Relaxed structures: Sc2Ga3

Biaxial strain was applied to Sc2Ga3 in the (100) plane. Positive strain is tensile. The atoms and the rest of the lattice relaxed, so that the only stress is the imposed one.

Sc2Ga3 (Immm), relaxed in PBEsol (VASP):
{"group": "Immm", "cell": {"a": 3.862, "b": 5.675, "c": 8.344}, "sites": [["Ga", "2b", 0, 0.5, 0.5], ["Ga", "4g", 0, 0.2842, 0], ["Sc", "4i", 0, 0, 0.2857]]}

Sc2Ga3 (Immm), +0.5% biaxial strain in the (100) plane, relaxed in r2SCAN (VASP):
{"group": "Immm", "cell": {"a": 3.88, "b": 5.735, "c": 8.465}, "sites": [["Ga", "2b", 0, 0.5, 0.5], ["Ga", "4g", 0, 0.2847, 0], ["Sc", "4i", 0, 0, 0.285]]}

Sc2Ga3 (Immm), +0.5% biaxial strain in the (100) plane, relaxed in PBEsol (VASP):
{"group": "Immm", "cell": {"a": 3.851, "b": 5.7, "c": 8.385}, "sites": [["Ga", "2b", 0, 0.5, 0.5], ["Ga", "4g", 0, 0.2847, 0], ["Sc", "4i", 0, 0, 0.2849]]}

Sc2Ga3 (Immm), +1% biaxial strain in the (100) plane, relaxed in r2SCAN (VASP):
{"group": "Immm", "cell": {"a": 3.867, "b": 5.763, "c": 8.507}, "sites": [["Ga", "2b", 0, 0.5, 0.5], ["Ga", "4g", 0, 0.2853, 0], ["Sc", "4i", 0, 0, 0.2842]]}

Sc2Ga3 (Immm), +1% biaxial strain in the (100) plane, relaxed in PBEsol (VASP):
{"group": "Immm", "cell": {"a": 3.837, "b": 5.729, "c": 8.427}, "sites": [["Ga", "2b", 0, 0.5, 0.5], ["Ga", "4g", 0, 0.2853, 0], ["Sc", "4i", 0, 0, 0.2841]]}

Sc2Ga3 (Immm), +1.5% biaxial strain in the (100) plane, relaxed in r2SCAN (VASP):
{"group": "Immm", "cell": {"a": 3.854, "b": 5.792, "c": 8.549}, "sites": [["Ga", "2b", 0, 0.5, 0.5], ["Ga", "4g", 0, 0.2859, 0], ["Sc", "4i", 0, 0, 0.2833]]}

Sc2Ga3 (Immm), +1.5% biaxial strain in the (100) plane, relaxed in PBEsol (VASP):
{"group": "Immm", "cell": {"a": 3.823, "b": 5.757, "c": 8.469}, "sites": [["Ga", "2b", 0, 0.5, 0.5], ["Ga", "4g", 0, 0.2859, 0], ["Sc", "4i", 0, 0, 0.2833]]}

Sc2Ga3 (Immm), +1.5% biaxial strain in the (100) plane, other dimensions held, relaxed in r2SCAN (VASP):
{"group": "Immm", "cell": {"a": 3.893, "b": 5.792, "c": 8.549}, "sites": [["Ga", "2b", 0, 0.5, 0.5], ["Ga", "4g", 0, 0.2853, 0], ["Sc", "4i", 0, 0, 0.2842]]}

Sc2Ga3 (Immm), +1.5% biaxial strain in the (100) plane, other dimensions held, relaxed in PBEsol (VASP):
{"group": "Immm", "cell": {"a": 3.865, "b": 5.757, "c": 8.469}, "sites": [["Ga", "2b", 0, 0.5, 0.5], ["Ga", "4g", 0, 0.2852, 0], ["Sc", "4i", 0, 0, 0.2842]]}
